Relaxed structures: TlNO2

In TlNO2, a fraction x of the Tl atoms was replaced by In. Every composition used one cell of 12 atoms with 3 of these sites, and the atoms and the lattice relaxed.

TlNO2 (P3121), relaxed in r2SCAN (VASP):
{"group": "P3_121", "cell": {"a": 5.552, "c": 7.327}, "sites": [["N", "3b", 0, 0.309, "1/6"], ["O", "6c", 0.1239, 0.494, 0.0464], ["Tl", "3a", 0, 0.2955, "2/3"]]}

TlNO2 (P3121), relaxed in rSCAN (VASP):
{"group": "P3_121", "cell": {"a": 5.537, "c": 7.308}, "sites": [["N", "3b", 0, 0.309, "1/6"], ["O", "6c", 0.1241, 0.494, 0.0463], ["Tl", "3a", 0, 0.2951, "2/3"]]}

TlNO2 (P3121), relaxed in vdW-DF (SIESTA):
{"group": "P3_121", "cell": {"a": 5.792, "c": 7.713}, "sites": [["N", "3b", 0, 0.3077, "1/6"], ["O", "6c", 0.1171, 0.4888, 0.0474], ["Tl", "3a", 0, 0.3004, "2/3"]]}

Tl2InN3O6 (C2), unstable to distortion according to a learned potential, relaxed in PBEsol (VASP):
{"group": "C2", "cell": {"a": 9.536, "b": 5.445, "c": 7.225, "beta": 90.22}, "sites": [["In", "2b", 0, 0.3119, 0.5], ["N", "2a", 0, 0.305, 0], ["N", "4c", 0.1473, 0.8387, 0.6712], ["O", "4c", 0.0562, 0.4296, 0.8727], ["O", "4c", 0.1755, 0.6792, 0.5479], ["O", "4c", 0.2449, 0.8774, 0.7855], ["Tl", "4c", 0.143, 0.8666, 0.1751]]}

Tl2InN3O6 (C2), unstable to distortion according to a learned potential, relaxed in rSCAN (VASP):
{"group": "C2", "cell": {"a": 9.644, "b": 5.511, "c": 7.238, "beta": 90.99}, "sites": [["In", "2b", 0, 0.3259, 0.5], ["N", "2a", 0, 0.3108, 0], ["N", "4c", 0.1458, 0.8326, 0.6728], ["O", "4c", 0.0566, 0.4342, 0.8754], ["O", "4c", 0.1718, 0.6739, 0.5499], ["O", "4c", 0.2456, 0.876, 0.7814], ["Tl", "4c", 0.1468, 0.8649, 0.1749]]}

Tl2InN3O6 (C2), unstable to distortion according to a learned potential, relaxed in vdW-DF (SIESTA):
{"group": "C2", "cell": {"a": 10.054, "b": 5.768, "c": 7.673, "beta": 90.4}, "sites": [["In", "2b", 0, 0.3154, 0.5], ["N", "2a", 0, 0.3083, 0], ["N", "4c", 0.1512, 0.841, 0.6685], ["O", "4c", 0.0563, 0.4313, 0.8789], ["O", "4c", 0.1819, 0.6856, 0.5514], ["O", "4c", 0.2436, 0.8735, 0.7852], ["Tl", "4c", 0.1504, 0.8568, 0.1703]]}

TlIn2N3O6 (C2), unstable to distortion according to a learned potential, relaxed in PBEsol (VASP):
{"group": "C2", "cell": {"a": 9.341, "b": 5.465, "c": 7.17, "beta": 90.18}, "sites": [["In", "4c", 0.1457, 0.1596, 0.3435], ["N", "2b", 0, 0.7012, 0.5], ["N", "4c", 0.1515, 0.143, 0.8363], ["O", "4c", 0.0698, 0.5751, 0.6179], ["O", "4c", 0.1847, 0.2976, 0.9596], ["O", "4c", 0.2447, 0.1141, 0.709], ["Tl", "2a", 0, 0.7198, 0]]}

TlIn2N3O6 (C2), unstable to distortion according to a learned potential, relaxed in rSCAN (VASP):
{"group": "C2", "cell": {"a": 9.475, "b": 5.545, "c": 7.2, "beta": 90.54}, "sites": [["In", "4c", 0.1541, 0.1708, 0.845], ["N", "2a", 0, 0.699, 0], ["N", "4c", 0.1556, 0.1389, 0.3385], ["O", "4c", 0.0732, 0.5742, 0.1125], ["O", "4c", 0.188, 0.3006, 0.4531], ["O", "4c", 0.2458, 0.1068, 0.2107], ["Tl", "2b", 0, 0.7185, 0.5]]}

InNO2 (P3121), unstable to distortion according to a learned potential, relaxed in r2SCAN (VASP):
{"group": "P3_121", "cell": {"a": 5.454, "c": 7.19}, "sites": [["In", "3a", 0, 0.3025, "2/3"], ["N", "3b", 0, 0.2992, "1/6"], ["O", "6c", 0.1312, 0.4914, 0.0462]]}

InNO2 (P3121), unstable to distortion according to a learned potential, relaxed in PBEsol (VASP):
{"group": "P3_121", "cell": {"a": 5.363, "c": 7.119}, "sites": [["In", "3a", 0, 0.2898, "2/3"], ["N", "3b", 0, 0.2952, "1/6"], ["O", "6c", 0.1276, 0.487, 0.0419]]}

InNO2 (P3121), unstable to distortion according to a learned potential, relaxed in rSCAN (VASP):
{"group": "P3_121", "cell": {"a": 5.445, "c": 7.17}, "sites": [["In", "3a", 0, 0.3037, "2/3"], ["N", "3b", 0, 0.2988, "1/6"], ["O", "6c", 0.1314, 0.491, 0.0462]]}
